Relaxed structures: Ba4CaSn3O12

One point defect at a time was put into Ba4CaSn3O12: Sn vacancy; Ca-on-Sn antisite. The perfect cell has 40 atoms. Its lattice was held, and the atoms relaxed.

Ba4CaSn3O12 (Im-3m), relaxed in PBEsol:
{"group": "Im-3m", "cell": {"a": 8.402}, "sites": [["Ba", "8c", 0.25, 0.25, 0.25], ["Ca", "2a", 0, 0, 0], ["O", "12d", 0, 0.25, 0.5], ["O", "12e", 0, 0, 0.264], ["Sn", "6b", 0, 0, 0.5]]}

A neutral Sn vacancy in Ba4CaSn3O12 (Im-3m), 40-atom cell, relaxed in PBEsol:
39
Lattice="0 8.4018 0 8.4018 0 0 0 0 -8.4018" pbc="T T T"
O 4.157 2.184 -8.359
O 2.086 4.27 -8.383
O 8.341 6.188 -8.303
Ba 2.193 2.011 -6.402
Ba 6.219 1.991 -6.406
O 4.226 4.266 -6.41
Ba 2.199 6.409 -6.413
Ba 6.217 6.384 -6.404
O 8.372 4.071 -6.31
O 0.01 0.104 -6.197
O 4.196 8.352 -6.224
O 4.359 1.994 -4.268
O 0.194 6.301 -4.329
O 2.085 0.158 -4.195
O 1.977 3.998 -4.231
Sn 0.002 4.199 -4.208
Ca 4.203 4.2 -4.209
O 6.43 4.401 -4.186
O 6.322 8.241 -4.222
Sn 0.002 8.401 -4.208
Sn 4.203 8.401 -4.208
O 8.212 2.098 -4.087
O 4.048 6.405 -4.149
O 4.211 0.048 -2.193
O 8.396 8.295 -2.22
O 0.034 4.328 -2.107
Ba 2.19 2.015 -2.013
Ba 6.207 1.99 -2.003
O 4.181 4.135 -2.006
Ba 2.188 6.408 -2.011
Ba 6.214 6.388 -2.016
O 0.065 2.211 -0.113
O 4.25 6.215 -0.061
O 6.252 0.036 -0.001
O 6.321 4.129 -0.033
Sn 0.002 4.2 -0.007
Sn 4.203 4.2 -0.007
Ca 0.002 8.4 -0.008
O 2.154 8.362 -0.014

A neutral Ca-on-Sn antisite in Ba4CaSn3O12 (Im-3m), 40-atom cell, relaxed in PBEsol:
{"group": "P4/mmm", "cell": {"a": 8.402, "c": 8.402}, "sites": [["Ba", "8r", 0.2485, 0.2485, 0.2506], ["Ca", "1a", 0, 0, 0], ["Ca", "1b", 0, 0, 0.5], ["Ca", "1d", 0.5, 0.5, 0.5], ["O", "2g", 0, 0, 0.2498], ["O", "2h", 0.5, 0.5, 0.2359], ["O", "4i", 0, 0.5, 0.2477], ["O", "4l", 0, 0.264, 0], ["O", "4m", 0, 0.262, 0.5], ["O", "4n", 0.2503, 0.5, 0], ["O", "4o", 0.2383, 0.5, 0.5], ["Sn", "1c", 0.5, 0.5, 0], ["Sn", "2e", 0, 0.5, 0.5], ["Sn", "2f", 0, 0.5, 0]]}
